Relaxed structures: Ba6Pd2Zn

Films of Ba6Pd2Zn with (11-20) faces were cut to different thicknesses. Each has the bulk's composition, and bare surfaces. Indices refer to the conventional cell of the ordered crystal (P-31m). The in-plane lattice was held at the bulk's, and all atoms relaxed.

Ba6Pd2Zn (P-31m), relaxed in PBEsol:
{"group": "P-31m", "cell": {"a": 7.863, "c": 7.459}, "sites": [["Ba", "6k", 0, 0.3455, 0.2342], ["Pd", "2c", "1/3", "2/3", 0], ["Zn", "1b", 0, 0, 0.5]]}

The (11-20) surface of Ba6Pd2Zn (P-31m), 3.9 Å film, relaxed in r2SCAN:
9
Lattice="13.9241 0 0 0 7.6482 0 0 0 15.7108" pbc="T T F"
Ba 0 1.79 6.715
Ba 4.158 5.744 6.741
Ba 9.766 5.744 6.741
Pd 2.204 0 7.855
Pd 11.721 0 7.855
Zn 6.962 3.824 7.855
Ba 4.158 1.904 8.97
Ba 9.766 1.904 8.97
Ba 0 5.858 8.996

The (11-20) surface of Ba6Pd2Zn (P-31m), 3.9 Å film, relaxed in PBEsol:
9
Lattice="13.6144 0 0 0 7.4667 0 0 0 15.7108" pbc="T T F"
Ba 0 1.771 6.723
Ba 4.074 5.599 6.75
Ba 9.541 5.599 6.75
Pd 2.147 0 7.855
Pd 11.467 0 7.855
Zn 6.807 3.733 7.855
Ba 4.074 1.867 8.961
Ba 9.541 1.867 8.961
Ba 0 5.695 8.988

The (11-20) surface of Ba6Pd2Zn (P-31m), 7.9 Å film, relaxed in r2SCAN:
18
Lattice="13.9241 0 0 0 7.6482 0 0 0 19.6374" pbc="T T F"
Ba 4.688 5.661 6.68
Ba 9.236 5.661 6.68
Ba 0 4.931 7.589
Pd 2.397 6.925 8.089
Pd 11.527 6.925 8.089
Zn 6.962 3.94 8.695
Ba 4.118 1.926 8.81
Ba 9.806 1.926 8.81
Ba 0 0.946 9.226
Ba 6.962 6.703 10.411
Ba 2.844 5.723 10.827
Ba 11.08 5.723 10.827
Zn 0 3.708 10.942
Pd 4.565 0.723 11.549
Pd 9.359 0.723 11.549
Ba 6.962 2.717 12.048
Ba 2.274 1.988 12.958
Ba 11.65 1.988 12.958

The (11-20) surface of Ba6Pd2Zn (P-31m), 7.9 Å film, relaxed in PBEsol:
18
Lattice="13.6144 0 0 0 7.4667 0 0 0 19.6374" pbc="T T F"
Ba 4.581 5.593 6.672
Ba 9.034 5.593 6.672
Ba 0 4.701 7.743
Pd 2.362 6.672 8.236
Pd 11.252 6.672 8.236
Zn 6.807 3.819 8.62
Ba 3.835 1.968 8.755
Ba 9.779 1.968 8.755
Ba 0 0.734 9.54
Ba 6.807 6.733 10.098
Ba 2.972 5.499 10.882
Ba 10.642 5.499 10.882
Zn 0 3.648 11.017
Pd 4.445 0.795 11.401
Pd 9.169 0.795 11.401
Ba 6.807 2.765 11.895
Ba 2.227 1.874 12.965
Ba 11.388 1.874 12.965

The (11-20) surface of Ba6Pd2Zn (P-31m), 11.8 Å film, relaxed in r2SCAN:
27
Lattice="13.9241 0 0 0 7.6482 0 0 0 23.5639" pbc="T T F"
Ba 4.504 5.701 6.597
Ba 9.42 5.701 6.597
Ba 0 5.944 6.579
Pd 2.311 7.458 7.831
Pd 11.613 7.458 7.831
Zn 6.962 3.877 8.006
Ba 0 1.791 8.89
Ba 4.55 1.694 9.068
Ba 9.374 1.694 9.068
Ba 2.404 5.821 10.457
Ba 11.52 5.821 10.457
Ba 6.962 5.804 10.667
Pd 4.642 0 11.782
Pd 9.282 0 11.782
Zn 0 3.824 11.782
Ba 6.962 1.845 12.897
Ba 2.404 1.827 13.107
Ba 11.52 1.827 13.107
Ba 4.55 5.954 14.496
Ba 9.374 5.954 14.496
Ba 0 5.858 14.674
Zn 6.962 3.771 15.557
Pd 2.311 0.19 15.733
Pd 11.613 0.19 15.733
Ba 0 1.704 16.985
Ba 4.504 1.947 16.967
Ba 9.42 1.947 16.967

The (11-20) surface of Ba6Pd2Zn (P-31m), 11.8 Å film, relaxed in PBEsol:
27
Lattice="13.6144 0 0 0 7.4667 0 0 0 23.5639" pbc="T T F"
Ba 4.412 5.657 6.694
Ba 9.202 5.657 6.694
Ba 0 5.817 6.685
Pd 2.259 7.335 7.919
Pd 11.355 7.335 7.919
Zn 6.807 3.773 7.997
Ba 0 1.787 8.96
Ba 4.439 1.715 9.168
Ba 9.175 1.715 9.168
Ba 2.336 5.709 10.48
Ba 11.279 5.709 10.48
Ba 6.807 5.68 10.629
Pd 4.544 0 11.782
Pd 9.071 0 11.782
Zn 0 3.733 11.782
Ba 6.807 1.787 12.935
Ba 2.336 1.758 13.084
Ba 11.279 1.758 13.084
Ba 4.439 5.752 14.395
Ba 9.175 5.752 14.395
Ba 0 5.679 14.603
Pd 2.259 0.131 15.645
Pd 11.355 0.131 15.645
Zn 6.807 3.694 15.567
Ba 0 1.649 16.878
Ba 4.412 1.81 16.87
Ba 9.202 1.81 16.87

The (11-20) surface of Ba6Pd2Zn (P-31m), 15.7 Å film, relaxed in r2SCAN:
36
Lattice="13.9241 0 0 0 7.6482 0 0 0 27.4904" pbc="T T F"
Ba 4.506 5.787 6.536
Ba 9.418 5.787 6.536
Ba 0 5.998 6.517
Pd 2.311 7.507 7.79
Pd 11.613 7.507 7.79
Zn 6.962 3.919 7.912
Ba 0 1.824 8.831
Ba 4.54 1.767 9.052
Ba 9.384 1.767 9.052
Ba 2.389 5.846 10.4
Ba 11.535 5.846 10.4
Ba 6.962 5.852 10.556
Pd 4.644 0.029 11.747
Pd 9.28 0.029 11.747
Zn 0 3.769 11.713
Ba 6.962 1.823 12.939
Ba 2.399 1.771 13.108
Ba 11.525 1.771 13.108
Ba 4.563 5.877 14.383
Ba 9.361 5.877 14.383
Ba 0 5.825 14.551
Pd 2.318 7.619 15.743
Pd 11.606 7.619 15.743
Zn 6.962 3.879 15.777
Ba 0 1.796 16.934
Ba 4.573 1.802 17.09
Ba 9.351 1.802 17.09
Ba 2.422 5.881 18.439
Ba 11.502 5.881 18.439
Ba 6.962 5.824 18.66
Zn 0 3.73 19.578
Pd 4.651 0.141 19.7
Pd 9.273 0.141 19.7
Ba 6.962 1.65 20.974
Ba 2.456 1.861 20.954
Ba 11.468 1.861 20.954

The (11-20) surface of Ba6Pd2Zn (P-31m), 15.7 Å film, relaxed in PBEsol:
36
Lattice="13.6144 0 0 0 7.4667 0 0 0 27.4904" pbc="T T F"
Ba 4.412 5.701 6.695
Ba 9.203 5.701 6.695
Ba 0 5.843 6.681
Pd 2.26 7.362 7.923
Pd 11.355 7.362 7.923
Zn 6.807 3.801 7.986
Ba 0 1.797 8.961
Ba 4.427 1.765 9.186
Ba 9.188 1.765 9.186
Ba 2.324 5.736 10.482
Ba 11.291 5.736 10.482
Ba 6.807 5.715 10.599
Pd 4.542 0.035 11.79
Pd 9.073 0.035 11.79
Zn 0 3.688 11.763
Ba 6.807 1.778 12.977
Ba 2.342 1.738 13.136
Ba 11.272 1.738 13.136
Ba 4.465 5.728 14.354
Ba 9.149 5.728 14.354
Ba 0 5.689 14.513
Zn 6.807 3.779 15.727
Pd 2.265 7.432 15.7
Pd 11.349 7.432 15.7
Ba 0 1.752 16.891
Ba 4.484 1.731 17.008
Ba 9.131 1.731 17.008
Ba 2.38 5.701 18.304
Ba 11.234 5.701 18.304
Ba 6.807 5.669 18.529
Zn 0 3.665 19.504
Pd 4.547 0.105 19.567
Pd 9.067 0.105 19.567
Ba 6.807 1.624 20.81
Ba 2.395 1.766 20.795
Ba 11.219 1.766 20.795
